Relaxed structures: VCr5

Films of VCr5 were cut with (010) or (100) faces. Each has the bulk's composition, and bare surfaces. Indices refer to the conventional cell of the ordered crystal (Cmmm). On the cubic axes of the simpler crystal in which V and Cr aren't told apart, (010) is of the type {110} and (100) is of the type {110}. The in-plane lattice was held at the bulk's, and all atoms relaxed.

The (010) surface of VCr5 (Cmmm), 12.0 Å film, relaxed in r2SCAN:
12
Lattice="2.8508 0 0 0 4.0324 0 0 0 23.0738" pbc="T T F"
Cr 1.425 2.016 6.502
Cr 0 0 6.582
Cr 1.425 0 8.498
V 0 2.016 8.508
Cr 0 0 10.543
Cr 1.425 2.016 10.56
Cr 1.425 0 12.514
Cr 0 2.016 12.531
V 0 0 14.566
Cr 1.425 2.016 14.576
Cr 0 2.016 16.492
Cr 1.425 0 16.572

The (010) surface of VCr5 (Cmmm), 12.0 Å film, relaxed in PBEsol:
12
Lattice="2.8359 0 0 0 4.0081 0 0 0 23.0738" pbc="T T F"
Cr 1.418 2.004 6.543
Cr 0 0 6.608
Cr 1.418 0 8.516
V 0 2.004 8.526
Cr 0 0 10.548
Cr 1.418 2.004 10.561
Cr 1.418 0 12.512
Cr 0 2.004 12.525
V 0 0 14.548
Cr 1.418 2.004 14.558
Cr 1.418 0 16.531
Cr 0 2.004 16.466

The (100) surface of VCr5 (Cmmm), 12.0 Å film, relaxed in r2SCAN:
36
Lattice="12.0929 0 0 0 2.8508 0 0 0 23.0203" pbc="T T F"
V 6.046 0 6.475
Cr 0 1.425 6.523
Cr 2.005 0 6.568
Cr 10.088 0 6.568
Cr 3.966 1.425 6.551
Cr 8.127 1.425 6.551
Cr 6.046 1.425 8.447
V 0 0 8.503
Cr 4.021 0 8.467
Cr 8.072 0 8.467
Cr 2.031 1.425 8.488
Cr 10.062 1.425 8.488
Cr 2.022 0 10.517
V 6.046 0 10.485
Cr 10.071 0 10.517
Cr 0 1.425 10.521
Cr 4 1.425 10.498
Cr 8.092 1.425 10.498
V 0 0 12.536
Cr 4.024 0 12.503
Cr 8.069 0 12.503
Cr 2.046 1.425 12.522
Cr 6.046 1.425 12.499
Cr 10.047 1.425 12.522
V 6.046 0 14.517
Cr 4.015 1.425 14.532
Cr 8.078 1.425 14.532
Cr 2.025 0 14.553
Cr 10.068 0 14.553
Cr 0 1.425 14.574
V 0 0 16.545
Cr 4.042 0 16.453
Cr 8.051 0 16.453
Cr 2.081 1.425 16.469
Cr 6.046 1.425 16.498
Cr 10.012 1.425 16.469

The (100) surface of VCr5 (Cmmm), 12.0 Å film, relaxed in PBEsol:
36
Lattice="12.0254 0 0 0 2.8359 0 0 0 23.0203" pbc="T T F"
V 6.013 0 6.503
Cr 1.992 0 6.597
Cr 10.034 0 6.597
Cr 0 1.418 6.561
Cr 3.953 1.418 6.589
Cr 8.072 1.418 6.589
V 0 0 8.523
Cr 4 0 8.484
Cr 8.025 0 8.484
Cr 2.016 1.418 8.505
Cr 6.013 1.418 8.468
Cr 10.009 1.418 8.505
Cr 2.013 0 10.522
V 6.013 0 10.492
Cr 10.013 0 10.522
Cr 0 1.418 10.527
Cr 3.983 1.418 10.504
Cr 8.043 1.418 10.504
V 0 0 12.528
Cr 4 0 12.499
Cr 8.026 0 12.499
Cr 2.03 1.418 12.516
Cr 6.013 1.418 12.494
Cr 9.995 1.418 12.516
Cr 2.012 0 14.536
V 6.013 0 14.497
Cr 10.013 0 14.536
Cr 3.997 1.418 14.515
Cr 8.029 1.418 14.515
Cr 0 1.418 14.552
Cr 4.021 0 16.423
Cr 8.005 0 16.423
Cr 2.059 1.418 16.432
Cr 9.966 1.418 16.432
V 0 0 16.517
Cr 6.013 1.418 16.459
